Pt5NiGe2Si2 (Cm)

The starting structure is that of Pt3Ge2 (Cmcm), with 1/6 of the Pt replaced by Ni and 1/2 of the Ge replaced by Si in one ordered arrangement.

How was it computed?
Quantum ESPRESSO relaxed the cell in LDA, with GBRV 1.5 ultrasoft LDA pseudopotentials, cutoffs of 45 Ry for the orbitals and 360 Ry for the density, and Gaussian smearing of 0.1 eV. A copy was also relaxed with the machine-learned potential SevenNet-l3i5.

Computing times, on virtual CPUs of a shared server
Method | k-points | One run
LDA (Quantum ESPRESSO) | 10×10×4 | 4 min on 16 CPUs
SevenNet-l3i5 | n/a | under 1 s on 1 CPU
One run is the wall time to compute the 10-atom cell from scratch, at fixed geometry with those k-points, plus any analysis of its bands, orbitals and charges, which differs between methods.

The density of states is a broadened average over interpolated bands, and can be 20% or more from the value at the Fermi level itself. The properties listed below are for a state with no moment on Ni.

Where are the atoms?
The crystal is monoclinic (Cm). Its primitive cell in JSON:
{"lattice_angstrom": [[-5.2999, -3.2004, -0.0028], [-6.1912, 0.0059, -0.0028], [0.043, 0.012, -7.3516]], "species": ["Si", "Si", "Ni", "Ge", "Ge", "Pt", "Pt", "Pt", "Pt", "Pt"], "fractional": [[0.5018, 0.5018, 0.0126], [0.2408, 0.2408, 0.251], [0.0346, 0.0346, 0.2453], [0.5016, 0.5016, 0.4784], [0.756, 0.756, 0.7523], [0.9662, 0.9662, 0.7543], [0.845, 0.845, 0.0648], [0.1559, 0.1559, 0.9574], [0.1578, 0.1578, 0.5475], [0.8404, 0.8404, 0.4364]]}

What does the calculation predict?
Method | Formation energy (eV/atom) | Volume per atom (Å³) | Density of states at E_F (states/eV per atom)
LDA | −0.553 | 14.59 | 0.38
SevenNet-l3i5 | −0.543 | 15.41 | n/a

It has no band gap in LDA.

What is known of its stability?
At 0 K, SevenNet-l3i5 finds it unstable, with imaginary vibration in a supercell of 80 atoms (down to 46i cm⁻¹).